Relaxed structures: Co2Cu3

Films of Co2Cu3 with (001) faces were cut to different thicknesses. Each has the bulk's composition, and bare surfaces. Indices refer to the conventional cell of the ordered crystal (Immm). On the cubic axes of the simpler crystal in which Co and Cu aren't told apart, (001) is of the type {110}. The in-plane lattice was held at the bulk's, and all atoms relaxed.

The (001) surface of Co2Cu3 (Immm), 6.3 Å film, spin-polarized, relaxed in PBEsol (VASP):
5
Lattice="3.4888 0 0 0 2.4871 0 0 0 18.1931" pbc="T T F"
Co 1.744 1.244 6.638
Cu 0 0 7.758
Cu 1.744 1.244 9.097
Cu 0 0 10.435
Co 1.744 1.244 11.555

The (001) surface of Co2Cu3 (Immm), 12.6 Å film, spin-polarized, relaxed in PBEsol (VASP):
10
Lattice="3.4888 0 0 0 2.4871 0 0 0 24.4934" pbc="T T F"
Co 1.744 1.244 6.636
Cu 0 0 7.758
Cu 1.744 1.244 9.11
Cu 0 0 10.358
Co 1.744 1.244 11.696
Co 0 0 12.797
Cu 1.744 1.244 14.135
Cu 0 0 15.384
Cu 1.744 1.244 16.735
Co 0 0 17.857

The (001) surface of Co2Cu3 (Immm), 18.9 Å film, spin-polarized, relaxed in PBEsol (VASP):
15
Lattice="3.4888 0 0 0 2.4871 0 0 0 30.7936" pbc="T T F"
Co 1.744 1.244 6.644
Cu 0 0 7.767
Cu 1.744 1.244 9.114
Cu 0 0 10.363
Co 1.744 1.244 11.696
Co 0 0 12.8
Cu 1.744 1.244 14.131
Cu 0 0 15.397
Cu 1.744 1.244 16.663
Co 0 0 17.993
Co 1.744 1.244 19.097
Cu 0 0 20.431
Cu 1.744 1.244 21.68
Cu 0 0 23.026
Co 1.744 1.244 24.15
